Orthorhombic Pb4SSe3 from first principles

This crystal was built from Ge4SSe3 (Pmmm; itself made from GeSe by substitution) by replacing Ge by Pb.

Structure relaxed by PBEsol in our DFT code. Also run on that structure: r2SCAN (our DFT code) and PBE (VASP). Relaxed separately: the machine-learned potential PET-OMAD-S.

Computing times, on virtual CPUs of a shared Intel Xeon (Granite Rapids) server
Method | k-points | One run
PBEsol (our DFT code) | 9×6×5 | 2.2 min on 1 CPU
PBE (VASP) | 9×6×5 | not given
r2SCAN (our DFT code) | 9×6×5 | 2.4 min on 1 CPU
PET-OMAD-S | n/a | under 1 s on 1 CPU
One run is the wall time to compute the 8-atom cell from scratch, at fixed geometry with those k-points, plus any analysis of its bands, orbitals and charges, which differs between methods.

Spin-orbit coupling is left out of the properties listed below, though the crystal holds Pb. The formation energy's elemental references include the S8 molecule.

The crystal is orthorhombic (Pmmm). Its primitive cell in POSCAR format:
Pb4SSe3
1.0
4.2785 0 0
0 6.0585 0
0 0 8.5622
S Pb Se
1 4 3
Direct
0 0.5 0
0 0 0
0.5 0.5 0.7579
0 0 0.5
0.5 0.5 0.2421
0.5 0 0.7507
0 0.5 0.5
0.5 0 0.2493

Band gap (eV): PBEsol gives 0.10, r2SCAN gives 0.45, PBE gives 0.19
Formation energy (eV/atom): PBEsol gives −0.540, PET-OMAD-S gives −0.530
Volume per atom (Å³): PBEsol gives 27.74, PET-OMAD-S gives 27.77
Bulk modulus (GPa): PET-OMAD-S gives 49

The PBEsol gap is so narrow that the bands may be crossed or inverted.

At 0 K, PET-OMAD-S finds a vibration that is very soft or unstable.